Relaxed structures: CaAu5

In CaAu5, every Ca atom was replaced by Li, Cd or Sn. Each began in the structure of CaAu5, and the atoms and the lattice relaxed within its symmetry.

LiAu5 (F-43m), unstable to distortion according to a learned potential, relaxed in PBEsol:
{"group": "F-43m", "cell": {"a": 7.618}, "sites": [["Au", "4d", 0.25, 0.25, 0.75], ["Au", "16e", 0.125, 0.125, 0.375], ["Li", "4a", 0, 0, 0]]}

CdAu5 (F-43m), unstable to distortion according to a learned potential, relaxed in PBEsol:
{"group": "F-43m", "cell": {"a": 7.65}, "sites": [["Au", "4d", 0.25, 0.25, 0.75], ["Au", "16e", 0.1249, 0.1249, 0.3751], ["Cd", "4a", 0, 0, 0]]}

SnAu5 (F-43m), unstable to distortion according to a learned potential, relaxed in r2SCAN:
{"group": "F-43m", "cell": {"a": 7.796}, "sites": [["Au", "4d", 0.25, 0.25, 0.75], ["Au", "16e", 0.1247, 0.1247, 0.3753], ["Sn", "4a", 0, 0, 0]]}

SnAu5 (F-43m), unstable to distortion according to a learned potential, relaxed in PBEsol:
{"group": "F-43m", "cell": {"a": 7.716}, "sites": [["Au", "4d", 0.25, 0.25, 0.75], ["Au", "16e", 0.1247, 0.1247, 0.3753], ["Sn", "4a", 0, 0, 0]]}
